MoVSn2S8 (C2/m)

This crystal was built from TiVSn2S8 (C2/m; itself made from SnS2 by substitution) by replacing Ti by Mo.

The DFT code relaxed the cell in PBEsol, with the DFT code's soft PAW datasets, plane waves to 420 eV, Gaussian smearing of 0.1 eV. A copy was also relaxed with the machine-learned potential MACE-MPA-0.

Computing times, on virtual CPUs of a shared Intel Xeon (Granite Rapids) server
Method | k-points | One run
PBEsol | 5×5×6 | 98 s on 1 CPU
r2SCAN | 5×5×6 | 77 s on 1 CPU
MACE-MPA-0 | n/a | under 1 s on 1 CPU
One run is the wall time to compute the 12-atom cell from scratch, at fixed geometry with those k-points, plus any analysis of its bands, orbitals and charges, which differs between methods.

A machine-learned potential finds that this structure, once disturbed, distorts and gains at least 8 meV per atom. The density of states is a broadened average over interpolated bands, and can be 20% or more from the value at the Fermi level itself. The formation energy's elemental references include the S8 molecule.

The crystal is monoclinic (C2/m). Its primitive cell in POSCAR format:
MoVSn2S8
1.0
6.1013 -3.8003 0.3941
6.1013 3.8003 0.3941
-3.6955 0 5.3089
S Mo V Sn
8 1 1 2
Direct
0.2666 0.7279 0.2429
0.7279 0.2666 0.2429
0.2789 0.2789 0.7545
0.2735 0.2735 0.2996
0.7334 0.2721 0.7571
0.2721 0.7334 0.7571
0.7211 0.7211 0.2455
0.7265 0.7265 0.7004
0.5 0.5 0.5
0.5 0.5 0
0.5 0 0
0 0.5 0

Property | PBEsol | MACE-MPA-0
Formation energy (eV/atom) | −0.543 | −0.499
Volume per atom (Å³) | 21.44 | 21.86
Bulk modulus (GPa) | n/a | 37
Density of states within 0.4 eV of E_F (states/eV per atom) | 0.49 | n/a

It has no band gap in PBEsol, and the states at the Fermi level are mainly S p, V d and Mo d.

At 0 K, MACE-MPA-0 finds it unstable, with imaginary vibration at the zone centre (down to 118i cm⁻¹).